Relaxed structures: Si2Cl

In Si2Cl, every Cl atom was replaced by Br or I. Each began in the structure of Si2Cl, and the atoms and the lattice relaxed within its symmetry.

Si2Cl (R-3m), relaxed in r2SCAN+rVV10 (VASP):
{"group": "R-3m", "cell": {"a": 3.85, "c": 32.421}, "sites": [["Cl", "6c", 0, 0, 0.2099], ["Si", "6c", 0, 0, 0.0362], ["Si", "6c", 0, 0, 0.2735]]}

Si2Cl (R-3m), relaxed in rev-vdW-DF2 (VASP):
{"group": "R-3m", "cell": {"a": 3.87, "c": 32.542}, "sites": [["Cl", "6c", 0, 0, 0.2097], ["Si", "6c", 0, 0, 0.0363], ["Si", "6c", 0, 0, 0.2736]]}

Si2Cl (R-3m), relaxed in LDA (Quantum ESPRESSO):
{"group": "R-3m", "cell": {"a": 3.824, "c": 31.714}, "sites": [["Cl", "6c", 0, 0, 0.2079], ["Si", "6c", 0, 0, 0.0368], ["Si", "6c", 0, 0, 0.2727]]}

Si2Br (R-3m), relaxed in r2SCAN+rVV10 (VASP):
{"group": "R-3m", "cell": {"a": 3.87, "c": 33.91}, "sites": [["Br", "6c", 0, 0, 0.2106], ["Si", "6c", 0, 0, 0.0347], ["Si", "6c", 0, 0, 0.2763]]}

Si2Br (R-3m), relaxed in rev-vdW-DF2 (VASP):
{"group": "R-3m", "cell": {"a": 3.887, "c": 33.981}, "sites": [["Br", "6c", 0, 0, 0.2101], ["Si", "6c", 0, 0, 0.0348], ["Si", "6c", 0, 0, 0.2763]]}

Si2Br (R-3m), relaxed in LDA (Quantum ESPRESSO):
{"group": "R-3m", "cell": {"a": 3.838, "c": 33.13}, "sites": [["Br", "6c", 0, 0, 0.2084], ["Si", "6c", 0, 0, 0.0353], ["Si", "6c", 0, 0, 0.2754]]}

Si2I (R-3m), relaxed in r2SCAN+rVV10 (VASP):
{"group": "R-3m", "cell": {"a": 3.932, "c": 35.944}, "sites": [["I", "6c", 0, 0, 0.2117], ["Si", "6c", 0, 0, 0.0328], ["Si", "6c", 0, 0, 0.2801]]}

Si2I (R-3m), relaxed in rev-vdW-DF2 (VASP):
{"group": "R-3m", "cell": {"a": 3.944, "c": 35.899}, "sites": [["I", "6c", 0, 0, 0.2108], ["Si", "6c", 0, 0, 0.033], ["Si", "6c", 0, 0, 0.2798]]}

Si2I (R-3m), relaxed in LDA (Quantum ESPRESSO):
{"group": "R-3m", "cell": {"a": 3.891, "c": 35.087}, "sites": [["I", "6c", 0, 0, 0.2094], ["Si", "6c", 0, 0, 0.0333], ["Si", "6c", 0, 0, 0.2792]]}

Si2Br (R-3m), held on the lattice of Si2Cl, relaxed in r2SCAN+rVV10 (VASP):
{"group": "R-3m", "cell": {"a": 3.85, "c": 32.422}, "sites": [["Br", "6c", 0, 0, 0.2067], ["Si", "6c", 0, 0, 0.0358], ["Si", "6c", 0, 0, 0.275]]}

Si2Br (R-3m), held on the lattice of Si2Cl, relaxed in rev-vdW-DF2 (VASP):
{"group": "R-3m", "cell": {"a": 3.87, "c": 32.542}, "sites": [["Br", "6c", 0, 0, 0.2064], ["Si", "6c", 0, 0, 0.0359], ["Si", "6c", 0, 0, 0.275]]}

Si2Br (R-3m), held on the lattice of Si2Cl, relaxed in LDA (Quantum ESPRESSO):
{"group": "R-3m", "cell": {"a": 3.824, "c": 31.712}, "sites": [["Br", "6c", 0, 0, 0.2049], ["Si", "6c", 0, 0, 0.0363], ["Si", "6c", 0, 0, 0.2744]]}
